Relaxed structures: Sc4PS4

Films of Sc4PS4 with (110) faces were cut to different thicknesses. Each has the bulk's composition, and bare surfaces. Indices refer to the conventional cell of the ordered crystal (I4/m). The in-plane lattice was held at the bulk's, and all atoms relaxed.

Sc4PS4 (I4/m), relaxed in PBEsol:
{"group": "I4/m", "cell": {"a": 8.15, "c": 5.164}, "sites": [["P", "2a", 0, 0, 0], ["S", "8h", 0.0995, 0.3034, 0.5], ["Sc", "8h", 0.0995, 0.2925, 0]]}

The (110) surface of Sc4PS4 (I4/m), 5.8 Å film, relaxed in r2SCAN:
9
Lattice="6.4073 0.0085 0 -2.1355 4.7669 0 0 0 17.6442" pbc="T T F"
S 2.855 4.141 6.125
Sc 4.182 1.874 6.683
S 2.138 0.958 7.642
Sc 1.104 3.356 7.753
P -1.068 2.383 8.822
Sc 3.168 1.419 9.891
S 2.133 3.818 10.002
Sc 0.089 2.902 10.961
S 1.417 0.635 11.52

The (110) surface of Sc4PS4 (I4/m), 5.8 Å film, relaxed in PBEsol:
9
Lattice="6.315 -0.0002 0 -2.1111 4.7125 0 0 0 17.6442" pbc="T T F"
S 2.86 4.11 6.17
Sc 4.104 1.838 6.694
S 2.066 0.925 7.631
Sc 1.116 3.329 7.776
P -1.056 2.356 8.822
Sc 3.088 1.383 9.868
S 2.138 3.787 10.013
Sc 0.1 2.874 10.95
S 1.344 0.602 11.474

The (110) surface of Sc4PS4 (I4/m), 11.5 Å film, relaxed in r2SCAN:
18
Lattice="6.4073 0.0085 0 -2.1355 4.7669 0 0 0 23.4074" pbc="T T F"
S 2.79 4.111 6.067
Sc 4.109 1.841 6.622
S 2.121 0.95 7.655
Sc 1.118 3.362 7.782
P 5.329 2.387 8.692
Sc 3.258 1.459 9.935
S 2.103 3.804 10.03
Sc -0.076 2.828 11.045
S 1.085 0.486 11.142
S 4.255 1.906 12.266
Sc 3.28 4.331 12.363
S 1.101 3.355 13.378
Sc 2.082 0.933 13.473
P 0.011 0.005 14.716
Sc 2.087 3.796 15.626
S 3.219 1.442 15.753
Sc 1.231 0.551 16.785
S 0.415 3.047 17.34

The (110) surface of Sc4PS4 (I4/m), 11.5 Å film, relaxed in PBEsol:
18
Lattice="6.315 -0.0002 0 -2.1111 4.7125 0 0 0 23.4074" pbc="T T F"
S 2.773 4.071 6.139
Sc 4.036 1.808 6.678
S 2.058 0.922 7.709
Sc 1.106 3.324 7.829
P 5.248 2.351 8.739
Sc 3.194 1.431 9.975
S 2.098 3.769 10.041
S 1.056 0.473 11.121
Sc -0.061 2.802 11.07
S 4.203 1.883 12.287
Sc 3.21 4.267 12.337
Sc 2.065 0.925 13.432
S 1.05 3.299 13.367
P 0.011 0.005 14.668
Sc 2.043 3.744 15.578
S 3.202 1.434 15.698
Sc 1.223 0.548 16.729
S 0.376 2.997 17.268

The (110) surface of Sc4PS4 (I4/m), 17.3 Å film, relaxed in r2SCAN:
27
Lattice="6.4073 0.0085 0 -2.1355 4.7669 0 0 0 29.1706" pbc="T T F"
S 2.789 4.111 6.025
Sc 4.109 1.841 6.585
S 2.119 0.949 7.614
Sc 1.108 3.358 7.729
P 5.329 2.387 8.657
Sc 3.251 1.456 9.894
S 2.094 3.8 9.976
Sc -0.07 2.83 11.02
S 1.1 0.493 11.123
S 4.25 1.904 12.212
Sc 3.265 4.324 12.321
S 1.107 3.358 13.371
Sc 2.082 0.933 13.48
P 0 0 14.585
Sc 2.19 3.843 15.691
S 3.164 1.418 15.799
Sc 1.007 0.451 16.85
S 0.022 2.872 16.958
S 3.172 4.283 18.048
Sc 4.342 1.945 18.151
S 2.178 0.976 19.195
Sc 1.021 3.319 19.277
P -1.057 2.388 20.514
Sc 3.164 1.417 21.441
S 2.153 3.826 21.557
Sc 0.163 2.935 22.586
S 1.482 0.664 23.146

The (110) surface of Sc4PS4 (I4/m), 17.3 Å film, relaxed in PBEsol:
27
Lattice="6.315 -0.0002 0 -2.1111 4.7125 0 0 0 29.1706" pbc="T T F"
S 2.77 4.07 6.145
Sc 4.034 1.807 6.69
S 2.055 0.921 7.718
Sc 1.093 3.319 7.825
P 5.247 2.35 8.752
Sc 3.185 1.427 9.986
S 2.087 3.764 10.034
S 1.067 0.478 11.144
Sc -0.057 2.804 11.097
S 4.197 1.88 12.28
Sc 3.192 4.259 12.342
S 1.054 3.301 13.408
Sc 2.064 0.925 13.479
P 0 0 14.585
Sc 2.139 3.788 15.691
S 3.15 1.411 15.763
Sc 1.012 0.453 16.828
S 0.007 2.832 16.89
S 3.137 4.235 18.027
Sc 4.26 1.909 18.074
S 2.117 0.948 19.136
Sc 1.019 3.286 19.185
P -1.043 2.362 20.419
Sc 3.111 1.394 21.346
S 2.149 3.792 21.452
Sc 0.169 2.905 22.481
S 1.434 0.642 23.026
